Relaxed structures: SrNiO3

In SrNiO3, every O atom was replaced by S or Se. Each began in the structure of SrNiO3, and the atoms and the lattice relaxed within its symmetry.

SrNiO3 (P63mc), relaxed in r2SCAN (VASP):
{"group": "P6_3mc", "cell": {"a": 5.392, "c": 4.771}, "sites": [["Ni", "2a", 0, 0, 0.321], ["O", "6c", 0.1536, 0.3072, 0.5724], ["Sr", "2b", "1/3", "2/3", 0.0124]]}

SrNiO3 (P63mc), relaxed in OFR2 (VASP):
{"group": "P6_3mc", "cell": {"a": 5.35, "c": 4.774}, "sites": [["Ni", "2a", 0, 0, 0.3212], ["O", "6c", 0.1547, 0.3095, 0.5727], ["Sr", "2b", "1/3", "2/3", 0.0114]]}

SrNiO3 (P63mc), relaxed in AM05 (SIESTA):
{"group": "P6_3mc", "cell": {"a": 5.346, "c": 4.788}, "sites": [["Ni", "2a", 0, 0, 0.3214], ["O", "6c", 0.1545, 0.309, 0.5732], ["Sr", "2b", "1/3", "2/3", 0.0095]]}

SrNiS3 (P63/mmc), unstable to distortion according to a learned potential, relaxed in OFR2 (VASP):
{"group": "P6_3/mmc", "cell": {"a": 6.311, "c": 5.695}, "sites": [["Ni", "2a", 0, 0, 0], ["S", "6h", 0.1616, 0.3233, 0.25], ["Sr", "2d", "1/3", "2/3", 0.75]]}

SrNiS3 (P63/mmc), unstable to distortion according to a learned potential, relaxed in AM05 (SIESTA):
{"group": "P6_3/mmc", "cell": {"a": 6.259, "c": 5.678}, "sites": [["Ni", "2a", 0, 0, 0], ["S", "6h", 0.1631, 0.3262, 0.25], ["Sr", "2d", "1/3", "2/3", 0.75]]}

SrNiSe3 (P63mc), unstable to distortion according to a learned potential, relaxed in PBEsol (VASP):
{"group": "P6_3mc", "cell": {"a": 6.309, "c": 6.435}, "sites": [["Ni", "2a", 0, 0, 0.3209], ["Se", "6c", 0.1658, 0.3317, 0.5726], ["Sr", "2b", "1/3", "2/3", 0.012]]}

SrNiSe3 (P63mc), unstable to distortion according to a learned potential, relaxed in OFR2 (VASP):
{"group": "P6_3mc", "cell": {"a": 6.453, "c": 6.189}, "sites": [["Ni", "2a", 0, 0, 0.3143], ["Se", "6c", 0.1658, 0.3317, 0.5654], ["Sr", "2b", "1/3", "2/3", 0.04]]}
